Relaxed structures: CuGaO2

In CuGaO2, one O atom in 16 was replaced by N or F. All runs used one cell of 32 atoms, in which the atoms and the lattice relaxed.

N substituting for O in CuGaO2 (P63/mmc), 1 in 16, spin-polarized, relaxed in PBEsol:
{"group": "P3m1", "cell": {"a": 5.958, "c": 11.386}, "sites": [["Cu", "1a", 0, 0, 0.2518], ["Cu", "1c", "2/3", "1/3", 0.7467], ["Cu", "3d", 0.0049, 0.5024, 0.2508], ["Cu", "3d", 0.171, 0.3421, 0.7509], ["Ga", "1b", "1/3", "2/3", 0.0011], ["Ga", "1b", "1/3", "2/3", 0.5027], ["Ga", "3d", 0.3268, 0.1634, 0.4953], ["Ga", "3d", 0.3334, 0.1667, 0.0001], ["N", "1a", 0, 0, 0.4097], ["O", "1a", 0, 0, 0.0882], ["O", "1c", "2/3", "1/3", 0.5853], ["O", "1c", "2/3", "1/3", 0.91], ["O", "3d", 0.0039, 0.502, 0.4108], ["O", "3d", 0.1671, 0.3343, 0.9122], ["O", "3d", 0.169, 0.338, 0.5923], ["O", "3d", 0.5003, 0.0006, 0.0891]]}

F substituting for O in CuGaO2 (P63/mmc), 1 in 16, relaxed in PBEsol:
{"group": "P3m1", "cell": {"a": 5.974, "c": 11.529}, "sites": [["Cu", "1a", 0, 0, 0.2396], ["Cu", "1c", "2/3", "1/3", 0.7556], ["Cu", "3d", 0.1672, 0.3345, 0.7499], ["Cu", "3d", 0.5035, 0.007, 0.2496], ["F", "1a", 0, 0, 0.4036], ["Ga", "1b", "1/3", "2/3", 0.0004], ["Ga", "1b", "1/3", "2/3", 0.4948], ["Ga", "3d", 0.3339, 0.1669, 0.9986], ["Ga", "3d", 0.3452, 0.1726, 0.5084], ["O", "1a", 0, 0, 0.0824], ["O", "1c", "2/3", "1/3", 0.5961], ["O", "1c", "2/3", "1/3", 0.9136], ["O", "3d", 0.1646, 0.3292, 0.5867], ["O", "3d", 0.1675, 0.335, 0.9107], ["O", "3d", 0.5001, 0.0003, 0.0883], ["O", "3d", 0.5027, 0.0053, 0.4125]]}
